Crystal record: Mg2BeZnSe4 (I-42m)

This crystal was derived from Mg2HgZnSe4 (I-42m) by replacing Hg by Be.

How was it computed?
HSE06: hybrid DFT (our DFT code), gave the structure
r2SCAN: meta-GGA DFT (our DFT code), relaxed for itself
HISS+SOC: hybrid DFT (our DFT code), relaxed for itself

Computing times, on virtual CPUs of a shared AMD EPYC server
Method | k-points | One run
HSE06 (our DFT code) | 4×4×4 | 63 s on 2 CPUs
r2SCAN (our DFT code) | 6×6×6 | 68 s on 1 CPU
GLLB-SC (GPAW) | 6×6×6 | not given
mBEEF (VASP) | 6×6×6 | not given
HISS+SOC (our DFT code) | 3×3×3 | 2 min on 8 CPUs
One run is the wall time to compute the 8-atom cell from scratch, at fixed geometry with those k-points, plus any analysis of its bands, orbitals and charges, which differs between methods. Semilocal runs correct the energies, forces and stresses of HSE06 (our DFT code) and HISS+SOC (our DFT code) for a coarse k-mesh, and a single run's time leaves them out.

HISS is a doubly range-separated hybrid on PBE, with exact exchange only at middle range.

Where are the atoms?
data_Mg2BeZnSe4
_symmetry_space_group_name_H-M 'I-42m'
_symmetry_Int_Tables_number 121
_cell_length_a 5.653
_cell_length_b 5.653
_cell_length_c 11.505
_cell_angle_alpha 90
_cell_angle_beta 90
_cell_angle_gamma 90
loop_
_atom_site_label
_atom_site_fract_x
_atom_site_fract_y
_atom_site_fract_z
Mg1 0 0.5 0.25
Zn1 0 0 0.5
Se1 0.2325 0.2325 0.1125
Be1 0 0 0

Mg has 4 Se at 2.55 Å; Be has 4 Se at 2.27 Å; Zn has 4 Se at 2.50 Å.

What is known of its stability?
At 0 K, HSE06 finds no imaginary vibration at the zone centre.

What does the calculation predict?
Band gap (eV): HSE06 gives 3.29, r2SCAN gives 2.89, HISS+SOC gives 3.65
Formation energy (eV/atom): HSE06 gives −1.120, r2SCAN gives −1.139
Volume per atom (Å³): HSE06 gives 22.98, r2SCAN gives 22.90, HISS+SOC gives 22.74
Harmonic-mean electron mass (m_e): r2SCAN gives 0.205, HISS+SOC gives 0.206
Harmonic-mean hole mass (m_e): r2SCAN gives 0.47, HISS+SOC gives 0.49

In HSE06 the gap is direct.